Computed properties of AlPt2Zn2Ga2 (R-3m)

AlPt2Zn2Ga2 was modelled from MgPt2Zn2Ga2 (R-3m) by replacing Mg by Al.

Structure relaxed by r2SCAN in our DFT code. Relaxed separately: PBEsol (our DFT code) and the machine-learned potential PET-MAD-S 1.6.

Computing times, on virtual CPUs of a shared AMD EPYC server
Method | k-points | One run
r2SCAN (our DFT code) | 11×11×11 | 80 s on 1 CPU
PBEsol (our DFT code) | 11×11×11 | 60 s on 1 CPU
TM (VASP) | 11×11×11 | not given
SCAN (VASP) | 11×11×11 | not given
HSE06 (our DFT code) | 9×9×9 | 56 s on 12 CPUs
HSE12s (our DFT code) | 9×9×9 | 39 s on 12 CPUs
PET-MAD-S 1.6 | n/a | under 1 s on 1 CPU
One run is the wall time to compute the 7-atom cell from scratch, at fixed geometry with those k-points, plus any analysis of its bands, orbitals and charges, which differs between methods.

A machine-learned potential finds that this structure, once disturbed, distorts and gains at least 81 meV per atom. The density of states is a broadened average over interpolated bands, and can be 20% or more from the value at the Fermi level itself.

The crystal is trigonal (R-3m). Its primitive cell in JSON:
{"lattice_angstrom": [[-4.3163, 0.0, 0.0], [2.1582, -3.7381, 0.0], [2.1582, 1.246, 6.7013]], "species": ["Al", "Zn", "Zn", "Ga", "Ga", "Pt", "Pt"], "fractional": [[0.0, 0.0, 0.0], [0.2686, 0.1343, 0.403], [0.7314, 0.8657, 0.597], [0.8019, 0.401, 0.2029], [0.1981, 0.599, 0.7971], [0.5243, 0.2622, 0.7865], [0.4757, 0.7378, 0.2135]]}

Property | Method and value
Formation energy (eV/atom) | r2SCAN gives −0.451, PBEsol gives −0.423, PET-MAD-S 1.6 gives −0.465
Volume per atom (Å³) | r2SCAN gives 15.45, PBEsol gives 15.27, PET-MAD-S 1.6 gives 15.50
Density of states at E_F (states/eV per atom) | r2SCAN gives 0.29, PBEsol gives 0.30
Highest phonon at Γ (cm⁻¹) | PBEsol gives 276, PET-MAD-S 1.6 gives 267

It has no band gap in r2SCAN. It has none in HSE06 or HSE12s either.

At 0 K, PBEsol finds it unstable against strain.